Crystal record: Fe3Co3Ni2 (P2/m)

This crystal was built from Co3Ni (C2/m; itself made from NiFe by substitution) by making a 1 + 1 superlattice of Co and Fe (010) planes ({110} on the underlying cubic axes).

PBEsol: plane-wave DFT (VASP), gave the structure
PET-OMat-S: machine-learned potential, relaxed for itself
LAK: meta-GGA DFT (VASP), at the PBEsol geometry
LDA: all-electron DFT (FLEUR), at the PBEsol geometry

Computing times, on virtual CPUs of a shared AMD EPYC server
Method | k-points | One run
PBEsol (VASP) | 15×9×5 | not given
LDA (FLEUR) | 15×9×5 | 17 min on 8 CPUs
LAK (VASP) | 15×9×5 | not given
PET-OMat-S | n/a | 1 s on 1 CPU
One run is the wall time to compute the 8-atom cell from scratch, at fixed geometry with those k-points, plus any analysis of its bands, orbitals and charges, which differs between methods.

The density of states is a broadened average over interpolated bands, and can be 20% or more from the value at the Fermi level itself. The spins were started parallel, and another order may lie lower.

Formation energy (eV/atom): PBEsol gives 0.017, PET-OMat-S gives 0.003
Spin moment per atom (μB): PBEsol gives 1.70, LAK gives 1.92, LDA gives 1.55
Volume per atom (Å³): PBEsol gives 10.69, PET-OMat-S gives 11.16
Bulk modulus (GPa): PET-OMat-S gives 169
Density of states within 0.4 eV of E_F (states/eV per atom): PBEsol gives 1.12, LAK gives 0.68, LDA gives 1.43

It has no band gap in PBEsol, and the states at the Fermi level are mainly Co d and Fe d.

At 0 K, PET-OMat-S finds no imaginary vibration in a supercell of 64 atoms.

The crystal is monoclinic, P2/m (No. 10), with a = 4.286 Å, b = 2.471 Å, c = 8.207 Å, β = 100.2°. Its sites are Fe 2m (0.257, 0, 0.249), 1c (0, 0, 1/2); Co 2n (0.753, 1/2, 0.247), 1b (0, 1/2, 0); Ni 1d (1/2, 0, 0), 1h (1/2, 1/2, 1/2).